Relaxed structures: Ir2CuZn

A uniaxial stress strained Ir2CuZn along [100]. Positive strain is tensile. The atoms and the rest of the lattice relaxed, so that the only stress is the imposed one.

Ir2CuZn (P4mm), relaxed in LDA (VASP):
{"group": "P4mm", "cell": {"a": 2.707, "c": 7.116}, "sites": [["Cu", "1a", 0, 0, 0.5052], ["Ir", "1a", 0, 0, 0.9968], ["Ir", "1b", 0.5, 0.5, 0.2537], ["Zn", "1b", 0.5, 0.5, 0.7376]]}

Ir2CuZn (P4mm), relaxed in vdW-DF2 (VASP):
{"group": "P4mm", "cell": {"a": 2.829, "c": 7.58}, "sites": [["Cu", "1a", 0, 0, 0.5009], ["Ir", "1a", 0, 0, 0.9997], ["Ir", "1b", 0.5, 0.5, 0.2497], ["Zn", "1b", 0.5, 0.5, 0.7428]]}

Ir2CuZn (P4mm), relaxed in optB88-vdW (CP2K):
{"group": "P4mm", "cell": {"a": 2.744, "c": 7.435}, "sites": [["Cu", "1a", 0, 0, 0.5006], ["Ir", "1a", 0, 0, 0.001], ["Ir", "1b", 0.5, 0.5, 0.2485], ["Zn", "1b", 0.5, 0.5, 0.743]]}

Ir2CuZn (P4mm), -1.5% uniaxial strain along [100], relaxed in r2SCAN (our DFT code):
{"group": "Pmm2", "cell": {"a": 2.679, "b": 2.718, "c": 7.354}, "sites": [["Cu", "1a", 0, 0, 0.5022], ["Ir", "1a", 0, 0, 0], ["Ir", "1d", 0.5, 0.5, 0.25], ["Zn", "1d", 0.5, 0.5, 0.741]]}

Ir2CuZn (P4mm), -1.5% uniaxial strain along [100], relaxed in PBEsol (our DFT code):
{"group": "Pmm2", "cell": {"a": 2.667, "b": 2.706, "c": 7.329}, "sites": [["Cu", "1a", 0, 0, 0.5024], ["Ir", "1a", 0, 0, 0.9999], ["Ir", "1d", 0.5, 0.5, 0.2504], ["Zn", "1d", 0.5, 0.5, 0.7405]]}

Ir2CuZn (P4mm), -1.5% uniaxial strain along [100], relaxed in LDA (VASP):
{"group": "Pmm2", "cell": {"a": 2.666, "b": 2.704, "c": 7.212}, "sites": [["Cu", "1a", 0, 0, 0.5044], ["Ir", "1a", 0, 0, 0.9977], ["Ir", "1d", 0.5, 0.5, 0.2527], ["Zn", "1d", 0.5, 0.5, 0.7383]]}

Ir2CuZn (P4mm), -1.5% uniaxial strain along [100], relaxed in vdW-DF2 (VASP):
{"group": "Pmm2", "cell": {"a": 2.786, "b": 2.827, "c": 7.674}, "sites": [["Cu", "1a", 0, 0, 0.5005], ["Ir", "1a", 0, 0, 0.0006], ["Ir", "1d", 0.5, 0.5, 0.2489], ["Zn", "1d", 0.5, 0.5, 0.7432]]}

Ir2CuZn (P4mm), -1.5% uniaxial strain along [100], relaxed in r2SCAN+rVV10 (our DFT code):
{"group": "Pmm2", "cell": {"a": 2.672, "b": 2.71, "c": 7.311}, "sites": [["Cu", "1a", 0, 0, 0.5029], ["Ir", "1a", 0, 0, 0.9995], ["Ir", "1d", 0.5, 0.5, 0.2505], ["Zn", "1d", 0.5, 0.5, 0.7403]]}

Ir2CuZn (P4mm), -1.5% uniaxial strain along [100], relaxed in HSE06 (our DFT code):
{"group": "Pmm2", "cell": {"a": 2.675, "b": 2.718, "c": 7.431}, "sites": [["Cu", "1a", 0, 0, 0.4986], ["Ir", "1a", 0, 0, 0.0031], ["Ir", "1d", 0.5, 0.5, 0.2457], ["Zn", "1d", 0.5, 0.5, 0.7458]]}

Ir2CuZn (P4mm), -1.5% uniaxial strain along [100], relaxed in optB88-vdW (CP2K):
{"group": "Pmm2", "cell": {"a": 2.703, "b": 2.745, "c": 7.509}, "sites": [["Cu", "1a", 0, 0, 0.5004], ["Ir", "1a", 0, 0, 0.0015], ["Ir", "1d", 0.5, 0.5, 0.248], ["Zn", "1d", 0.5, 0.5, 0.7433]]}

Ir2CuZn (P4mm), -0.75% uniaxial strain along [100], relaxed in r2SCAN (our DFT code):
{"group": "Pmm2", "cell": {"a": 2.7, "b": 2.718, "c": 7.312}, "sites": [["Cu", "1a", 0, 0, 0.5024], ["Ir", "1a", 0, 0, 0.9996], ["Ir", "1d", 0.5, 0.5, 0.2503], ["Zn", "1d", 0.5, 0.5, 0.7408]]}

Ir2CuZn (P4mm), -0.75% uniaxial strain along [100], relaxed in PBEsol (our DFT code):
{"group": "Pmm2", "cell": {"a": 2.687, "b": 2.706, "c": 7.29}, "sites": [["Cu", "1a", 0, 0, 0.5026], ["Ir", "1a", 0, 0, 0.9996], ["Ir", "1d", 0.5, 0.5, 0.2508], ["Zn", "1d", 0.5, 0.5, 0.7403]]}

Ir2CuZn (P4mm), -0.75% uniaxial strain along [100], relaxed in LDA (VASP):
{"group": "Pmm2", "cell": {"a": 2.687, "b": 2.705, "c": 7.164}, "sites": [["Cu", "1a", 0, 0, 0.5048], ["Ir", "1a", 0, 0, 0.9972], ["Ir", "1d", 0.5, 0.5, 0.2532], ["Zn", "1d", 0.5, 0.5, 0.738]]}

Ir2CuZn (P4mm), -0.75% uniaxial strain along [100], relaxed in r2SCAN+rVV10 (our DFT code):
{"group": "Pmm2", "cell": {"a": 2.693, "b": 2.711, "c": 7.264}, "sites": [["Cu", "1a", 0, 0, 0.5032], ["Ir", "1a", 0, 0, 0.999], ["Ir", "1d", 0.5, 0.5, 0.251], ["Zn", "1d", 0.5, 0.5, 0.74]]}

Ir2CuZn (P4mm), +0.75% uniaxial strain along [100], relaxed in r2SCAN (our DFT code):
{"group": "Pmm2", "cell": {"a": 2.722, "b": 2.74, "c": 7.211}, "sites": [["Cu", "1a", 0, 0, 0.4969], ["Ir", "1a", 0, 0, 0.0015], ["Ir", "1d", 0.5, 0.5, 0.7486], ["Zn", "1d", 0.5, 0.5, 0.2599]]}

Ir2CuZn (P4mm), +0.75% uniaxial strain along [100], relaxed in PBEsol (our DFT code):
{"group": "Pmm2", "cell": {"a": 2.709, "b": 2.728, "c": 7.192}, "sites": [["Cu", "1a", 0, 0, 0.4968], ["Ir", "1a", 0, 0, 0.0013], ["Ir", "1d", 0.5, 0.5, 0.7483], ["Zn", "1d", 0.5, 0.5, 0.2605]]}

Ir2CuZn (P4mm), +0.75% uniaxial strain along [100], relaxed in LDA (VASP):
{"group": "Pmm2", "cell": {"a": 2.712, "b": 2.727, "c": 7.048}, "sites": [["Cu", "1a", 0, 0, 0.4942], ["Ir", "1a", 0, 0, 0.004], ["Ir", "1d", 0.5, 0.5, 0.7455], ["Zn", "1d", 0.5, 0.5, 0.2631]]}

Ir2CuZn (P4mm), +0.75% uniaxial strain along [100], relaxed in vdW-DF2 (VASP):
{"group": "Pmm2", "cell": {"a": 2.83, "b": 2.85, "c": 7.534}, "sites": [["Cu", "1a", 0, 0, 0.4989], ["Ir", "1a", 0, 0, 0.0006], ["Ir", "1d", 0.5, 0.5, 0.7499], ["Zn", "1d", 0.5, 0.5, 0.2574]]}

Ir2CuZn (P4mm), +0.75% uniaxial strain along [100], relaxed in r2SCAN+rVV10 (our DFT code):
{"group": "Pmm2", "cell": {"a": 2.715, "b": 2.733, "c": 7.166}, "sites": [["Cu", "1a", 0, 0, 0.4961], ["Ir", "1a", 0, 0, 0.002], ["Ir", "1d", 0.5, 0.5, 0.748], ["Zn", "1d", 0.5, 0.5, 0.2607]]}

Ir2CuZn (P4mm), +0.75% uniaxial strain along [100], relaxed in optB88-vdW (CP2K):
{"group": "Pmm2", "cell": {"a": 2.744, "b": 2.764, "c": 7.392}, "sites": [["Cu", "1a", 0, 0, 0.4992], ["Ir", "1a", 0, 0, 0.9994], ["Ir", "1d", 0.5, 0.5, 0.7511], ["Zn", "1d", 0.5, 0.5, 0.2572]]}

Ir2CuZn (P4mm), +1.5% uniaxial strain along [100], relaxed in r2SCAN (our DFT code):
{"group": "Pmm2", "cell": {"a": 2.726, "b": 2.761, "c": 7.153}, "sites": [["Cu", "1a", 0, 0, 0.4964], ["Ir", "1a", 0, 0, 0.002], ["Ir", "1d", 0.5, 0.5, 0.748], ["Zn", "1d", 0.5, 0.5, 0.2604]]}

Ir2CuZn (P4mm), +1.5% uniaxial strain along [100], relaxed in PBEsol (our DFT code):
{"group": "Pmm2", "cell": {"a": 2.711, "b": 2.748, "c": 7.143}, "sites": [["Cu", "1a", 0, 0, 0.4964], ["Ir", "1a", 0, 0, 0.0018], ["Ir", "1d", 0.5, 0.5, 0.7478], ["Zn", "1d", 0.5, 0.5, 0.2608]]}

Ir2CuZn (P4mm), +1.5% uniaxial strain along [100], relaxed in LDA (VASP):
{"group": "Pmm2", "cell": {"a": 2.72, "b": 2.748, "c": 6.972}, "sites": [["Cu", "1a", 0, 0, 0.4933], ["Ir", "1a", 0, 0, 0.0051], ["Ir", "1d", 0.5, 0.5, 0.7445], ["Zn", "1d", 0.5, 0.5, 0.2639]]}

Ir2CuZn (P4mm), +1.5% uniaxial strain along [100], relaxed in vdW-DF2 (VASP):
{"group": "Pmm2", "cell": {"a": 2.832, "b": 2.871, "c": 7.481}, "sites": [["Cu", "1a", 0, 0, 0.4986], ["Ir", "1a", 0, 0, 0.0011], ["Ir", "1d", 0.5, 0.5, 0.7494], ["Zn", "1d", 0.5, 0.5, 0.2576]]}

Ir2CuZn (P4mm), +1.5% uniaxial strain along [100], relaxed in r2SCAN+rVV10 (our DFT code):
{"group": "Pmm2", "cell": {"a": 2.721, "b": 2.754, "c": 7.1}, "sites": [["Cu", "1a", 0, 0, 0.4955], ["Ir", "1a", 0, 0, 0.0028], ["Ir", "1d", 0.5, 0.5, 0.7472], ["Zn", "1d", 0.5, 0.5, 0.2613]]}

Ir2CuZn (P4mm), +1.5% uniaxial strain along [100], relaxed in HSE06 (our DFT code):
{"group": "Pmm2", "cell": {"a": 2.717, "b": 2.756, "c": 7.275}, "sites": [["Cu", "1a", 0, 0, 0.5007], ["Ir", "1a", 0, 0, 0.9982], ["Ir", "1d", 0.5, 0.5, 0.7528], ["Zn", "1d", 0.5, 0.5, 0.2551]]}

Ir2CuZn (P4mm), +1.5% uniaxial strain along [100], relaxed in optB88-vdW (CP2K):
{"group": "Pmm2", "cell": {"a": 2.745, "b": 2.785, "c": 7.346}, "sites": [["Cu", "1a", 0, 0, 0.4989], ["Ir", "1a", 0, 0, 0.9998], ["Ir", "1d", 0.5, 0.5, 0.7506], ["Zn", "1d", 0.5, 0.5, 0.2576]]}

Ir2CuZn (P4mm), +1.5% uniaxial strain along [100], other dimensions held, relaxed in r2SCAN (our DFT code):
{"group": "Pmm2", "cell": {"a": 2.72, "b": 2.761, "c": 7.262}, "sites": [["Cu", "1a", 0, 0, 0.498], ["Ir", "1a", 0, 0, 0.0005], ["Ir", "1d", 0.5, 0.5, 0.7495], ["Zn", "1d", 0.5, 0.5, 0.2588]]}

Ir2CuZn (P4mm), +1.5% uniaxial strain along [100], other dimensions held, relaxed in PBEsol (our DFT code):
{"group": "Pmm2", "cell": {"a": 2.708, "b": 2.748, "c": 7.242}, "sites": [["Cu", "1a", 0, 0, 0.4979], ["Ir", "1a", 0, 0, 0.0004], ["Ir", "1d", 0.5, 0.5, 0.7491], ["Zn", "1d", 0.5, 0.5, 0.2594]]}

Ir2CuZn (P4mm), +1.5% uniaxial strain along [100], other dimensions held, relaxed in LDA (VASP):
{"group": "Pmm2", "cell": {"a": 2.707, "b": 2.748, "c": 7.112}, "sites": [["Cu", "1a", 0, 0, 0.4955], ["Ir", "1a", 0, 0, 0.0028], ["Ir", "1d", 0.5, 0.5, 0.7467], ["Zn", "1d", 0.5, 0.5, 0.2618]]}

Ir2CuZn (P4mm), +1.5% uniaxial strain along [100], other dimensions held, relaxed in vdW-DF2 (VASP):
{"group": "Pmm2", "cell": {"a": 2.829, "b": 2.871, "c": 7.584}, "sites": [["Cu", "1a", 0, 0, 0.5001], ["Ir", "1a", 0, 0, 0.9996], ["Ir", "1d", 0.5, 0.5, 0.7508], ["Zn", "1d", 0.5, 0.5, 0.2563]]}

Ir2CuZn (P4mm), +1.5% uniaxial strain along [100], other dimensions held, relaxed in r2SCAN+rVV10 (our DFT code):
{"group": "Pmm2", "cell": {"a": 2.713, "b": 2.754, "c": 7.215}, "sites": [["Cu", "1a", 0, 0, 0.4972], ["Ir", "1a", 0, 0, 0.001], ["Ir", "1d", 0.5, 0.5, 0.7488], ["Zn", "1d", 0.5, 0.5, 0.2597]]}

Ir2CuZn (P4mm), +1.5% uniaxial strain along [100], other dimensions held, relaxed in HSE06 (our DFT code):
{"group": "Pmm2", "cell": {"a": 2.715, "b": 2.756, "c": 7.36}, "sites": [["Cu", "1a", 0, 0, 0.5021], ["Ir", "1a", 0, 0, 0.9971], ["Ir", "1d", 0.5, 0.5, 0.7541], ["Zn", "1d", 0.5, 0.5, 0.2536]]}

Ir2CuZn (P4mm), +1.5% uniaxial strain along [100], other dimensions held, relaxed in optB88-vdW (CP2K):
{"group": "Pmm2", "cell": {"a": 2.744, "b": 2.785, "c": 7.436}, "sites": [["Cu", "1a", 0, 0, 0.5002], ["Ir", "1a", 0, 0, 0.9985], ["Ir", "1d", 0.5, 0.5, 0.7518], ["Zn", "1d", 0.5, 0.5, 0.2563]]}
